Relaxed structures: Ba2MgH6

In Ba2MgH6, every Mg atom was replaced by Ca, Zn or Cd. Each began in the structure of Ba2MgH6, and the atoms and the lattice relaxed within its symmetry.

Ba2MgH6 (P-3m1), relaxed in revTPSS (VASP):
{"group": "P-3m1", "cell": {"a": 5.651, "c": 4.481}, "sites": [["Ba", "2d", "1/3", "2/3", 0.2684], ["H", "6i", 0.1715, 0.343, 0.7722], ["Mg", "1a", 0, 0, 0]]}

Ba2MgH6 (P-3m1), relaxed in TM (VASP):
{"group": "P-3m1", "cell": {"a": 5.625, "c": 4.473}, "sites": [["Ba", "2d", "1/3", "2/3", 0.2683], ["H", "6i", 0.1718, 0.3435, 0.7735], ["Mg", "1a", 0, 0, 0]]}

Ba2CaH6 (P-3m1), unstable to distortion according to a learned potential, relaxed in r2SCAN (our DFT code):
{"group": "P-3m1", "cell": {"a": 6.181, "c": 4.396}, "sites": [["Ba", "2d", "1/3", "2/3", 0.2695], ["Ca", "1a", 0, 0, 0], ["H", "6i", 0.1839, 0.3678, 0.7626]]}

Ba2CaH6 (P-3m1), unstable to distortion according to a learned potential, relaxed in PBEsol (our DFT code):
{"group": "P-3m1", "cell": {"a": 6.06, "c": 4.353}, "sites": [["Ba", "2d", "1/3", "2/3", 0.2687], ["Ca", "1a", 0, 0, 0], ["H", "6i", 0.1859, 0.3718, 0.7614]]}

Ba2CaH6 (P-3m1), unstable to distortion according to a learned potential, relaxed in revTPSS (VASP):
{"group": "P-3m1", "cell": {"a": 6.132, "c": 4.387}, "sites": [["Ba", "2d", "1/3", "2/3", 0.2693], ["Ca", "1a", 0, 0, 0], ["H", "6i", 0.1846, 0.3692, 0.7608]]}

Ba2CaH6 (P-3m1), unstable to distortion according to a learned potential, relaxed in TM (VASP):
{"group": "P-3m1", "cell": {"a": 6.089, "c": 4.388}, "sites": [["Ba", "2d", "1/3", "2/3", 0.2691], ["Ca", "1a", 0, 0, 0], ["H", "6i", 0.1852, 0.3704, 0.7604]]}

Ba2ZnH6 (P-3m1), relaxed in PBEsol (our DFT code):
{"group": "P-3m1", "cell": {"a": 5.439, "c": 4.484}, "sites": [["Ba", "2d", "1/3", "2/3", 0.2621], ["H", "6i", 0.1645, 0.329, 0.7799], ["Zn", "1a", 0, 0, 0]]}

Ba2ZnH6 (P-3m1), relaxed in revTPSS (VASP):
{"group": "P-3m1", "cell": {"a": 5.491, "c": 4.501}, "sites": [["Ba", "2d", "1/3", "2/3", 0.2627], ["H", "6i", 0.1652, 0.3304, 0.7777], ["Zn", "1a", 0, 0, 0]]}

Ba2ZnH6 (P-3m1), relaxed in TM (VASP):
{"group": "P-3m1", "cell": {"a": 5.473, "c": 4.496}, "sites": [["Ba", "2d", "1/3", "2/3", 0.2628], ["H", "6i", 0.1641, 0.3283, 0.7799], ["Zn", "1a", 0, 0, 0]]}

Ba2CdH6 (P-3m1), relaxed in PBEsol (our DFT code):
{"group": "P-3m1", "cell": {"a": 5.655, "c": 4.507}, "sites": [["Ba", "2d", "1/3", "2/3", 0.2635], ["Cd", "1a", 0, 0, 0], ["H", "6i", 0.175, 0.35, 0.7667]]}

Ba2CdH6 (P-3m1), relaxed in revTPSS (VASP):
{"group": "P-3m1", "cell": {"a": 5.73, "c": 4.527}, "sites": [["Ba", "2d", "1/3", "2/3", 0.2637], ["Cd", "1a", 0, 0, 0], ["H", "6i", 0.1756, 0.3512, 0.7653]]}

Ba2CdH6 (P-3m1), relaxed in TM (VASP):
{"group": "P-3m1", "cell": {"a": 5.701, "c": 4.521}, "sites": [["Ba", "2d", "1/3", "2/3", 0.2635], ["Cd", "1a", 0, 0, 0], ["H", "6i", 0.175, 0.35, 0.7653]]}

Ba2CdH6 (P-3m1), held on the lattice of Ba2MgH6, relaxed in r2SCAN (our DFT code):
{"group": "P-3m1", "cell": {"a": 5.694, "c": 4.519}, "sites": [["Ba", "2d", "1/3", "2/3", 0.2653], ["Cd", "1a", 0, 0, 0], ["H", "6i", 0.1741, 0.3482, 0.7663]]}

Ba2CdH6 (P-3m1), held on the lattice of Ba2MgH6, relaxed in PBEsol (our DFT code):
{"group": "P-3m1", "cell": {"a": 5.61, "c": 4.454}, "sites": [["Ba", "2d", "1/3", "2/3", 0.2646], ["Cd", "1a", 0, 0, 0], ["H", "6i", 0.1754, 0.3508, 0.765]]}

Ba2CdH6 (P-3m1), held on the lattice of Ba2MgH6, relaxed in revTPSS (VASP):
{"group": "P-3m1", "cell": {"a": 5.651, "c": 4.481}, "sites": [["Ba", "2d", "1/3", "2/3", 0.2653], ["Cd", "1a", 0, 0, 0], ["H", "6i", 0.1763, 0.3526, 0.7633]]}

Ba2CdH6 (P-3m1), held on the lattice of Ba2MgH6, relaxed in TM (VASP):
{"group": "P-3m1", "cell": {"a": 5.625, "c": 4.473}, "sites": [["Ba", "2d", "1/3", "2/3", 0.2653], ["Cd", "1a", 0, 0, 0], ["H", "6i", 0.1758, 0.3516, 0.7643]]}
